Relaxed structures: TaAu2Cu

In TaAu2Cu, every Au atom was replaced by Pd, Ag or Pt. Each began in the structure of TaAu2Cu, and the atoms and the lattice relaxed within its symmetry.

TaAu2Cu (P4/mmm), relaxed in PBEsol (VASP):
{"group": "P4/mmm", "cell": {"a": 2.901, "c": 7.397}, "sites": [["Au", "2h", 0.5, 0.5, 0.268], ["Cu", "1b", 0, 0, 0.5], ["Ta", "1a", 0, 0, 0]]}

TaAu2Cu (P4/mmm), relaxed in mBEEF (VASP):
{"group": "P4/mmm", "cell": {"a": 2.905, "c": 7.303}, "sites": [["Au", "2h", 0.5, 0.5, 0.267], ["Cu", "1b", 0, 0, 0.5], ["Ta", "1a", 0, 0, 0]]}

TaPd2Cu (P4/mmm), relaxed in PBEsol (VASP):
{"group": "P4/mmm", "cell": {"a": 2.827, "c": 7.224}, "sites": [["Cu", "1b", 0, 0, 0.5], ["Pd", "2h", 0.5, 0.5, 0.2656], ["Ta", "1a", 0, 0, 0]]}

TaPd2Cu (P4/mmm), relaxed in mBEEF (VASP):
{"group": "P4/mmm", "cell": {"a": 2.819, "c": 7.253}, "sites": [["Cu", "1b", 0, 0, 0.5], ["Pd", "2h", 0.5, 0.5, 0.2632], ["Ta", "1a", 0, 0, 0]]}

TaAg2Cu (P4/mmm), relaxed in PBEsol (VASP):
{"group": "P4/mmm", "cell": {"a": 2.781, "c": 7.986}, "sites": [["Ag", "2h", 0.5, 0.5, 0.2724], ["Cu", "1b", 0, 0, 0.5], ["Ta", "1a", 0, 0, 0]]}

TaAg2Cu (P4/mmm), relaxed in mBEEF (VASP):
{"group": "P4/mmm", "cell": {"a": 2.787, "c": 8.043}, "sites": [["Ag", "2h", 0.5, 0.5, 0.271], ["Cu", "1b", 0, 0, 0.5], ["Ta", "1a", 0, 0, 0]]}

TaPt2Cu (P4/mmm), relaxed in PBEsol (VASP):
{"group": "P4/mmm", "cell": {"a": 2.832, "c": 7.28}, "sites": [["Cu", "1b", 0, 0, 0.5], ["Pt", "2h", 0.5, 0.5, 0.2624], ["Ta", "1a", 0, 0, 0]]}

TaPt2Cu (P4/mmm), relaxed in mBEEF (VASP):
{"group": "P4/mmm", "cell": {"a": 2.811, "c": 7.269}, "sites": [["Cu", "1b", 0, 0, 0.5], ["Pt", "2h", 0.5, 0.5, 0.2614], ["Ta", "1a", 0, 0, 0]]}

TaPd2Cu (P4/mmm), held on the lattice of TaAu2Cu, relaxed in r2SCAN (VASP):
{"group": "P4/mmm", "cell": {"a": 2.935, "c": 7.388}, "sites": [["Cu", "1b", 0, 0, 0.5], ["Pd", "2h", 0.5, 0.5, 0.2611], ["Ta", "1a", 0, 0, 0]]}

TaPd2Cu (P4/mmm), held on the lattice of TaAu2Cu, relaxed in PBEsol (VASP):
{"group": "P4/mmm", "cell": {"a": 2.901, "c": 7.395}, "sites": [["Cu", "1b", 0, 0, 0.5], ["Pd", "2h", 0.5, 0.5, 0.2605], ["Ta", "1a", 0, 0, 0]]}

TaPd2Cu (P4/mmm), held on the lattice of TaAu2Cu, relaxed in mBEEF (VASP):
{"group": "P4/mmm", "cell": {"a": 2.904, "c": 7.306}, "sites": [["Cu", "1b", 0, 0, 0.5], ["Pd", "2h", 0.5, 0.5, 0.2591], ["Ta", "1a", 0, 0, 0]]}
